Relaxed structures: Hf2Ta3NbC6

In Hf2Ta3NbC6, one C atom in 12 (site 2 of 6) was replaced by B, O or F. All runs used one cell of 24 atoms, in which the atoms and the lattice relaxed.

B substituting for C (site 2 of 6) in Hf2Ta3NbC6 (Pm), 1 in 12, relaxed in r2SCAN:
24
Lattice="0 -6.4054 0 -5.5511 3.2027 -0.001 -0.0014 -3.2027 -7.8517" pbc="T T T"
Hf -0.006 -9.595 -7.843
Hf -2.762 -8.007 -7.847
Hf -0.006 -6.418 -7.843
C -0.925 -8.007 -6.467
C -3.699 -6.399 -6.473
C -0.932 -4.804 -6.475
C -3.699 -3.209 -6.473
Ta -1.852 -6.394 -5.198
Ta -4.62 -4.804 -5.185
Ta -1.852 -3.214 -5.198
Ta -4.629 -1.601 -5.189
C -2.766 -1.601 -3.954
C -0.015 -6.401 -3.937
C -2.762 -4.804 -3.942
C -0.015 -3.207 -3.937
Nb -3.7 -3.198 -2.666
Ta -0.938 -1.601 -2.665
Nb -3.7 -0.004 -2.666
Ta -0.925 -4.804 -2.649
C -1.84 -3.205 -1.364
C -4.64 -1.601 -1.356
C -1.84 0.003 -1.364
B -4.628 1.601 -1.373
Hf -2.779 -1.601 -0.018

B substituting for C (site 2 of 6) in Hf2Ta3NbC6 (Pm), 1 in 12, relaxed in PBEsol:
24
Lattice="0 -6.3654 0 -5.5163 3.1827 -0.0009 -0.0012 -3.1827 -7.8077" pbc="T T T"
Hf -0.007 -9.533 -7.796
Hf -2.741 -7.957 -7.799
Hf -0.007 -6.381 -7.796
C -0.919 -7.957 -6.432
C -3.676 -6.36 -6.439
C -0.925 -4.774 -6.441
C -3.676 -3.188 -6.439
Ta -1.841 -6.354 -5.171
Ta -4.591 -4.774 -5.157
Ta -1.841 -3.195 -5.171
Ta -4.602 -1.591 -5.165
C -0.012 -6.362 -3.912
C -2.748 -4.774 -3.915
C -0.012 -3.186 -3.912
C -2.751 -1.591 -3.927
Nb -3.674 -3.173 -2.652
Ta -0.936 -1.591 -2.65
Nb -3.674 -0.009 -2.652
Ta -0.918 -4.774 -2.632
C -1.831 -3.185 -1.358
C -4.608 -1.591 -1.352
C -1.831 0.002 -1.358
B -4.597 1.591 -1.365
Hf -2.761 -1.591 -0.016

O substituting for C (site 2 of 6) in Hf2Ta3NbC6 (Pm), 1 in 12, relaxed in r2SCAN:
24
Lattice="0 -6.4016 0 -5.552 3.2008 0.0001 0.0002 -3.2008 -7.8038" pbc="T T T"
Hf -0.012 -9.573 -7.772
Hf -2.742 -8.002 -7.793
Hf -0.012 -6.431 -7.772
C -0.924 -8.002 -6.464
C -3.707 -6.407 -6.459
C -3.707 -3.195 -6.459
C -0.917 -4.801 -6.436
Ta -1.866 -6.42 -5.166
Ta -1.866 -3.183 -5.166
Ta -4.596 -1.6 -5.155
Ta -4.626 -4.801 -5.133
C -2.759 -1.6 -3.976
C -0.005 -6.411 -3.883
C -2.776 -4.801 -3.897
C -0.005 -3.191 -3.883
Nb -3.635 -3.081 -2.699
Ta -1.067 -1.6 -2.685
Nb -3.635 -0.119 -2.699
Ta -0.921 -4.801 -2.638
C -1.832 -3.2 -1.339
C -4.642 -1.6 -1.33
C -1.832 -0.001 -1.339
O -4.651 1.6 -1.296
Hf -2.78 -1.6 -0.007

O substituting for C (site 2 of 6) in Hf2Ta3NbC6 (Pm), 1 in 12, relaxed in PBEsol:
24
Lattice="0 -6.3616 0 -5.516 3.1808 0.0003 0.0005 -3.1808 -7.7594" pbc="T T T"
Hf -0.013 -9.513 -7.73
Hf -2.727 -7.952 -7.749
Hf -0.013 -6.391 -7.73
C -0.918 -7.952 -6.424
C -3.683 -6.366 -6.42
C -0.912 -4.771 -6.399
C -3.683 -3.177 -6.42
Ta -1.852 -6.38 -5.139
Ta -4.596 -4.771 -5.114
Ta -1.852 -3.163 -5.139
Ta -4.571 -1.59 -5.132
C -0.003 -6.369 -3.862
C -2.758 -4.771 -3.873
C -0.003 -3.174 -3.862
C -2.746 -1.59 -3.935
Nb -3.617 -3.075 -2.673
Ta -1.04 -1.59 -2.661
Nb -3.617 -0.106 -2.673
Ta -0.915 -4.771 -2.616
C -1.823 -3.18 -1.335
C -4.608 -1.59 -1.329
C -1.823 -0.001 -1.335
O -4.62 1.59 -1.312
Hf -2.761 -1.59 -0.005

F substituting for C (site 2 of 6) in Hf2Ta3NbC6 (Pm), 1 in 12, relaxed in r2SCAN:
24
Lattice="0 -6.4312 0 -5.5788 3.2156 -0.003 -0.0042 -3.2156 -7.8262" pbc="T T T"
Hf -2.706 -8.039 -7.761
Hf -0.038 -9.576 -7.743
Hf -0.038 -6.502 -7.743
C -0.934 -8.039 -6.462
C -3.727 -6.436 -6.488
C -0.926 -4.823 -6.47
C -3.727 -3.21 -6.488
Ta -1.872 -6.415 -5.187
Ta -1.872 -3.232 -5.187
Ta -4.641 -1.608 -5.183
Ta -4.646 -4.823 -5.136
C -2.784 -1.608 -4.015
C -0.008 -6.44 -3.893
C -2.791 -4.823 -3.905
C -0.008 -3.207 -3.893
Nb -3.639 -3.076 -2.766
Ta -1.115 -1.608 -2.759
Nb -3.639 -0.139 -2.766
Ta -0.925 -4.823 -2.632
C -1.837 -3.214 -1.351
C -1.837 -0.002 -1.351
C -4.668 -1.608 -1.34
F -4.667 1.608 -1.212
Hf -2.795 -1.608 -0.037

F substituting for C (site 2 of 6) in Hf2Ta3NbC6 (Pm), 1 in 12, relaxed in PBEsol:
24
Lattice="0 -6.3935 0 -5.5441 3.1968 -0.0031 -0.0045 -3.1968 -7.7819" pbc="T T T"
Hf -0.04 -9.521 -7.704
Hf -2.693 -7.992 -7.72
Hf -0.04 -6.463 -7.704
C -0.927 -7.992 -6.42
C -3.704 -6.396 -6.449
C -0.923 -4.795 -6.434
C -3.704 -3.194 -6.449
Ta -1.858 -6.379 -5.16
Ta -1.858 -3.211 -5.16
Ta -4.618 -1.598 -5.161
Ta -4.616 -4.795 -5.115
C -2.771 -1.598 -3.977
C -0.006 -6.399 -3.873
C -2.774 -4.795 -3.882
C -0.006 -3.191 -3.873
Nb -3.621 -3.067 -2.745
Ta -1.091 -1.598 -2.738
Nb -3.621 -0.13 -2.745
Ta -0.922 -4.795 -2.615
C -1.83 -3.194 -1.349
C -4.635 -1.598 -1.341
C -1.83 -0.002 -1.349
F -4.634 1.598 -1.197
Hf -2.776 -1.598 -0.034
